Relaxed structures: Ag6InSn

Biaxial strain was applied to Ag6InSn in the (001) plane. Positive strain is tensile. The atoms and the rest of the lattice relaxed, so that the only stress is the imposed one.

Ag6InSn (P4/mmm), relaxed in r2SCAN+D3(BJ):
{"group": "P4/mmm", "cell": {"a": 5.858, "c": 4.235}, "sites": [["Ag", "2f", 0, 0.5, 0], ["Ag", "4k", 0.2482, 0.2482, 0.5], ["In", "1a", 0, 0, 0], ["Sn", "1c", 0.5, 0.5, 0]]}

Ag6InSn (P4/mmm), -1.5% biaxial strain in the (001) plane, relaxed in r2SCAN (doubtful):
{"group": "P4/mmm", "cell": {"a": 5.833, "c": 4.353}, "sites": [["Ag", "2f", 0, 0.5, 0], ["Ag", "4k", 0.2484, 0.2484, 0.5], ["In", "1a", 0, 0, 0], ["Sn", "1c", 0.5, 0.5, 0]]}

Ag6InSn (P4/mmm), -1.5% biaxial strain in the (001) plane, relaxed in PBEsol:
{"group": "P4/mmm", "cell": {"a": 5.767, "c": 4.295}, "sites": [["Ag", "2f", 0, 0.5, 0], ["Ag", "4k", 0.2486, 0.2486, 0.5], ["In", "1a", 0, 0, 0], ["Sn", "1c", 0.5, 0.5, 0]]}

Ag6InSn (P4/mmm), -3% biaxial strain in the (001) plane, relaxed in r2SCAN:
{"group": "P4/mmm", "cell": {"a": 5.744, "c": 4.433}, "sites": [["Ag", "2f", 0, 0.5, 0], ["Ag", "4k", 0.2486, 0.2486, 0.5], ["In", "1a", 0, 0, 0], ["Sn", "1c", 0.5, 0.5, 0]]}

Ag6InSn (P4/mmm), -3% biaxial strain in the (001) plane, relaxed in PBEsol:
{"group": "P4/mmm", "cell": {"a": 5.68, "c": 4.373}, "sites": [["Ag", "2f", 0, 0.5, 0], ["Ag", "4k", 0.2488, 0.2488, 0.5], ["In", "1a", 0, 0, 0], ["Sn", "1c", 0.5, 0.5, 0]]}

Ag6InSn (P4/mmm), -4.5% biaxial strain in the (001) plane, relaxed in r2SCAN:
{"group": "P4/mmm", "cell": {"a": 5.655, "c": 4.502}, "sites": [["Ag", "2f", 0, 0.5, 0], ["Ag", "4k", 0.2488, 0.2488, 0.5], ["In", "1a", 0, 0, 0], ["Sn", "1c", 0.5, 0.5, 0]]}

Ag6InSn (P4/mmm), -4.5% biaxial strain in the (001) plane, relaxed in PBEsol:
{"group": "P4/mmm", "cell": {"a": 5.592, "c": 4.444}, "sites": [["Ag", "2f", 0, 0.5, 0], ["Ag", "4k", 0.249, 0.249, 0.5], ["In", "1a", 0, 0, 0], ["Sn", "1c", 0.5, 0.5, 0]]}

Ag6InSn (P4/mmm), -4.5% biaxial strain in the (001) plane, relaxed in r2SCAN+D3(BJ):
{"group": "P4/mmm", "cell": {"a": 5.607, "c": 4.467}, "sites": [["Ag", "2f", 0, 0.5, 0], ["Ag", "4k", 0.2489, 0.2489, 0.5], ["In", "1a", 0, 0, 0], ["Sn", "1c", 0.5, 0.5, 0]]}

Ag6InSn (P4/mmm), -4.5% biaxial strain in the (001) plane, other dimensions held, relaxed in r2SCAN (doubtful):
{"group": "P4/mmm", "cell": {"a": 5.655, "c": 4.247}, "sites": [["Ag", "2f", 0, 0.5, 0], ["Ag", "4k", 0.2489, 0.2489, 0.5], ["In", "1a", 0, 0, 0], ["Sn", "1c", 0.5, 0.5, 0]]}

Ag6InSn (P4/mmm), -4.5% biaxial strain in the (001) plane, other dimensions held, relaxed in PBEsol:
{"group": "P4/mmm", "cell": {"a": 5.592, "c": 4.194}, "sites": [["Ag", "2f", 0, 0.5, 0], ["Ag", "4k", 0.249, 0.249, 0.5], ["In", "1a", 0, 0, 0], ["Sn", "1c", 0.5, 0.5, 0]]}
